Relaxed structures: Cd3Zn3S2Te4

In Cd3Zn3S2Te4, every Cd atom was replaced by Mg or Hg. Each began in the structure of Cd3Zn3S2Te4, and the atoms and the lattice relaxed within its symmetry.

Cd3Zn3S2Te4 (P3m1), relaxed in r2SCAN (our DFT code):
{"group": "P3m1", "cell": {"a": 4.305, "c": 21.377}, "sites": [["Cd", "1a", 0, 0, 0.1804], ["Cd", "1c", "2/3", "1/3", 0.3344], ["Cd", "1c", "2/3", "1/3", 0.9926], ["S", "1a", 0, 0, 0.2986], ["S", "1c", "2/3", "1/3", 0.7857], ["Te", "1a", 0, 0, 0.633], ["Te", "1a", 0, 0, 0.9362], ["Te", "1c", "2/3", "1/3", 0.1235], ["Te", "1c", "2/3", "1/3", 0.467], ["Zn", "1a", 0, 0, 0.5093], ["Zn", "1a", 0, 0, 0.8128], ["Zn", "1c", "2/3", "1/3", 0.6765]]}

Cd3Zn3S2Te4 (P3m1), relaxed in HISS (our DFT code):
{"group": "P3m1", "cell": {"a": 4.295, "c": 21.301}, "sites": [["Cd", "1a", 0, 0, 0.1799], ["Cd", "1c", "2/3", "1/3", 0.3337], ["Cd", "1c", "2/3", "1/3", 0.9929], ["S", "1a", 0, 0, 0.2981], ["S", "1c", "2/3", "1/3", 0.7861], ["Te", "1a", 0, 0, 0.6328], ["Te", "1a", 0, 0, 0.9373], ["Te", "1c", "2/3", "1/3", 0.1239], ["Te", "1c", "2/3", "1/3", 0.4663], ["Zn", "1a", 0, 0, 0.5087], ["Zn", "1a", 0, 0, 0.8136], ["Zn", "1c", "2/3", "1/3", 0.6765]]}

Mg3Zn3S2Te4 (P3m1), relaxed in PBEsol (our DFT code):
{"group": "P3m1", "cell": {"a": 4.228, "c": 20.997}, "sites": [["Mg", "1a", 0, 0, 0.1827], ["Mg", "1c", "2/3", "1/3", 0.3293], ["Mg", "1c", "2/3", "1/3", 0.9946], ["S", "1a", 0, 0, 0.2986], ["S", "1c", "2/3", "1/3", 0.787], ["Te", "1a", 0, 0, 0.6317], ["Te", "1a", 0, 0, 0.9395], ["Te", "1c", "2/3", "1/3", 0.1267], ["Te", "1c", "2/3", "1/3", 0.4625], ["Zn", "1a", 0, 0, 0.5068], ["Zn", "1a", 0, 0, 0.8143], ["Zn", "1c", "2/3", "1/3", 0.6763]]}

Mg3Zn3S2Te4 (P3m1), relaxed in HSE06 (our DFT code):
{"group": "P3m1", "cell": {"a": 4.27, "c": 21.106}, "sites": [["Mg", "1a", 0, 0, 0.1819], ["Mg", "1c", "2/3", "1/3", 0.3278], ["Mg", "1c", "2/3", "1/3", 0.9954], ["S", "1a", 0, 0, 0.2973], ["S", "1c", "2/3", "1/3", 0.7879], ["Te", "1a", 0, 0, 0.6313], ["Te", "1a", 0, 0, 0.9421], ["Te", "1c", "2/3", "1/3", 0.1275], ["Te", "1c", "2/3", "1/3", 0.4607], ["Zn", "1a", 0, 0, 0.5054], ["Zn", "1a", 0, 0, 0.8161], ["Zn", "1c", "2/3", "1/3", 0.6765]]}

Mg3Zn3S2Te4 (P3m1), relaxed in HISS (our DFT code):
{"group": "P3m1", "cell": {"a": 4.249, "c": 21.049}, "sites": [["Mg", "1a", 0, 0, 0.182], ["Mg", "1c", "2/3", "1/3", 0.3285], ["Mg", "1c", "2/3", "1/3", 0.995], ["S", "1a", 0, 0, 0.2974], ["S", "1c", "2/3", "1/3", 0.7875], ["Te", "1a", 0, 0, 0.6314], ["Te", "1a", 0, 0, 0.9413], ["Te", "1c", "2/3", "1/3", 0.1272], ["Te", "1c", "2/3", "1/3", 0.4615], ["Zn", "1a", 0, 0, 0.5059], ["Zn", "1a", 0, 0, 0.8158], ["Zn", "1c", "2/3", "1/3", 0.6764]]}

Hg3Zn3S2Te4 (P3m1), unstable to distortion according to a learned potential, relaxed in PBEsol (our DFT code):
{"group": "P3m1", "cell": {"a": 4.278, "c": 21.266}, "sites": [["Hg", "1a", 0, 0, 0.1805], ["Hg", "1c", "2/3", "1/3", 0.336], ["Hg", "1c", "2/3", "1/3", 0.9929], ["S", "1a", 0, 0, 0.2982], ["S", "1c", "2/3", "1/3", 0.7857], ["Te", "1a", 0, 0, 0.6333], ["Te", "1a", 0, 0, 0.9352], ["Te", "1c", "2/3", "1/3", 0.1224], ["Te", "1c", "2/3", "1/3", 0.468], ["Zn", "1a", 0, 0, 0.5097], ["Zn", "1a", 0, 0, 0.8114], ["Zn", "1c", "2/3", "1/3", 0.6766]]}

Hg3Zn3S2Te4 (P3m1), unstable to distortion according to a learned potential, relaxed in HISS (our DFT code):
{"group": "P3m1", "cell": {"a": 4.309, "c": 21.223}, "sites": [["Hg", "1a", 0, 0, 0.1781], ["Hg", "1c", "2/3", "1/3", 0.3348], ["Hg", "1c", "2/3", "1/3", 0.9934], ["S", "1a", 0, 0, 0.2975], ["S", "1c", "2/3", "1/3", 0.786], ["Te", "1a", 0, 0, 0.6325], ["Te", "1a", 0, 0, 0.9379], ["Te", "1c", "2/3", "1/3", 0.1236], ["Te", "1c", "2/3", "1/3", 0.4665], ["Zn", "1a", 0, 0, 0.5083], ["Zn", "1a", 0, 0, 0.8148], ["Zn", "1c", "2/3", "1/3", 0.6765]]}

Hg3Zn3S2Te4 (P3m1), unstable to distortion according to a learned potential, relaxed in HSE06 (VASP):
{"group": "P3m1", "cell": {"a": 4.339, "c": 21.349}, "sites": [["Hg", "1a", 0, 0, 0.1778], ["Hg", "1c", "2/3", "1/3", 0.3351], ["Hg", "1c", "2/3", "1/3", 0.993], ["S", "1a", 0, 0, 0.2977], ["S", "1c", "2/3", "1/3", 0.786], ["Te", "1a", 0, 0, 0.6328], ["Te", "1a", 0, 0, 0.9376], ["Te", "1c", "2/3", "1/3", 0.1234], ["Te", "1c", "2/3", "1/3", 0.467], ["Zn", "1a", 0, 0, 0.5086], ["Zn", "1a", 0, 0, 0.8146], ["Zn", "1c", "2/3", "1/3", 0.6766]]}

Mg3Zn3S2Te4 (P3m1), held on the lattice of Cd3Zn3S2Te4, relaxed in r2SCAN (our DFT code):
{"group": "P3m1", "cell": {"a": 4.305, "c": 21.377}, "sites": [["Mg", "1a", 0, 0, 0.1815], ["Mg", "1c", "2/3", "1/3", 0.329], ["Mg", "1c", "2/3", "1/3", 0.9945], ["S", "1a", 0, 0, 0.2969], ["S", "1c", "2/3", "1/3", 0.7869], ["Te", "1a", 0, 0, 0.6318], ["Te", "1a", 0, 0, 0.941], ["Te", "1c", "2/3", "1/3", 0.1269], ["Te", "1c", "2/3", "1/3", 0.4622], ["Zn", "1a", 0, 0, 0.5066], ["Zn", "1a", 0, 0, 0.8159], ["Zn", "1c", "2/3", "1/3", 0.6765]]}

Mg3Zn3S2Te4 (P3m1), held on the lattice of Cd3Zn3S2Te4, relaxed in PBEsol (our DFT code):
{"group": "P3m1", "cell": {"a": 4.264, "c": 21.206}, "sites": [["Mg", "1a", 0, 0, 0.1823], ["Mg", "1c", "2/3", "1/3", 0.3296], ["Mg", "1c", "2/3", "1/3", 0.9943], ["S", "1a", 0, 0, 0.2981], ["S", "1c", "2/3", "1/3", 0.7867], ["Te", "1a", 0, 0, 0.6319], ["Te", "1a", 0, 0, 0.9395], ["Te", "1c", "2/3", "1/3", 0.1266], ["Te", "1c", "2/3", "1/3", 0.463], ["Zn", "1a", 0, 0, 0.5071], ["Zn", "1a", 0, 0, 0.8147], ["Zn", "1c", "2/3", "1/3", 0.6763]]}

Mg3Zn3S2Te4 (P3m1), held on the lattice of Cd3Zn3S2Te4, relaxed in HSE06 (our DFT code):
{"group": "P3m1", "cell": {"a": 4.322, "c": 21.406}, "sites": [["Mg", "1a", 0, 0, 0.1815], ["Mg", "1c", "2/3", "1/3", 0.3281], ["Mg", "1c", "2/3", "1/3", 0.9951], ["S", "1a", 0, 0, 0.2966], ["S", "1c", "2/3", "1/3", 0.7875], ["Te", "1a", 0, 0, 0.6315], ["Te", "1a", 0, 0, 0.9423], ["Te", "1c", "2/3", "1/3", 0.1274], ["Te", "1c", "2/3", "1/3", 0.4611], ["Zn", "1a", 0, 0, 0.5057], ["Zn", "1a", 0, 0, 0.8166], ["Zn", "1c", "2/3", "1/3", 0.6765]]}

Mg3Zn3S2Te4 (P3m1), held on the lattice of Cd3Zn3S2Te4, relaxed in HISS (our DFT code):
{"group": "P3m1", "cell": {"a": 4.295, "c": 21.3}, "sites": [["Mg", "1a", 0, 0, 0.1816], ["Mg", "1c", "2/3", "1/3", 0.3288], ["Mg", "1c", "2/3", "1/3", 0.9947], ["S", "1a", 0, 0, 0.2969], ["S", "1c", "2/3", "1/3", 0.7871], ["Te", "1a", 0, 0, 0.6317], ["Te", "1a", 0, 0, 0.9414], ["Te", "1c", "2/3", "1/3", 0.1271], ["Te", "1c", "2/3", "1/3", 0.4619], ["Zn", "1a", 0, 0, 0.5062], ["Zn", "1a", 0, 0, 0.8161], ["Zn", "1c", "2/3", "1/3", 0.6765]]}
